Relaxed structures: NaLiTaNbO6

In NaLiTaNbO6, one Li atom in 4 was replaced by Ni or Cd. All runs used one cell of 40 atoms, in which the atoms and the lattice relaxed.

Ni substituting for Li in NaLiTaNbO6 (R3), 1 in 4, spin-polarized, relaxed in PBEsol (VASP):
{"group": "R3", "cell": {"a": 10.546, "c": 14.73}, "sites": [["Li", "9b", 0.0022, 0.4982, 0.3524], ["Na", "3a", 0, 0, 0.6361], ["Na", "9b", 0.0013, 0.5009, 0.6375], ["Nb", "3a", 0, 0, 0.149], ["Nb", "9b", 0.0006, 0.5013, 0.1473], ["Ni", "3a", 0, 0, 0.354], ["O", "9b", 0.0085, 0.7038, 0.5765], ["O", "9b", 0.0089, 0.2051, 0.578], ["O", "9b", 0.0193, 0.346, 0.0938], ["O", "9b", 0.0215, 0.8482, 0.0937], ["O", "9b", 0.0294, 0.1583, 0.2465], ["O", "9b", 0.1611, 0.6736, 0.0931], ["O", "9b", 0.1615, 0.1466, 0.7583], ["O", "9b", 0.1746, 0.0369, 0.9096], ["Ta", "3a", 0, 0, 0.8493], ["Ta", "9b", 0.1659, 0.3338, 0.1837]]}

Cd substituting for Li in NaLiTaNbO6 (R3), 1 in 4, spin-polarized, relaxed in PBEsol (VASP):
{"group": "R3", "cell": {"a": 10.605, "c": 15.071}, "sites": [["Cd", "3a", 0, 0, 0.3573], ["Li", "9b", 0.0059, 0.504, 0.3532], ["Na", "3a", 0, 0, 0.6402], ["Na", "9b", 0.0061, 0.5038, 0.6377], ["Nb", "3a", 0, 0, 0.1417], ["Nb", "9b", 0.1661, 0.8286, 0.4855], ["O", "9b", 0.0029, 0.7025, 0.5771], ["O", "9b", 0.0087, 0.2038, 0.5772], ["O", "9b", 0.0216, 0.1568, 0.2376], ["O", "9b", 0.0234, 0.849, 0.0915], ["O", "9b", 0.0273, 0.3579, 0.0925], ["O", "9b", 0.1492, 0.674, 0.0942], ["O", "9b", 0.1579, 0.1473, 0.763], ["O", "9b", 0.1748, 0.0397, 0.9115], ["Ta", "3a", 0, 0, 0.8504], ["Ta", "9b", 0.1637, 0.3343, 0.1824]]}
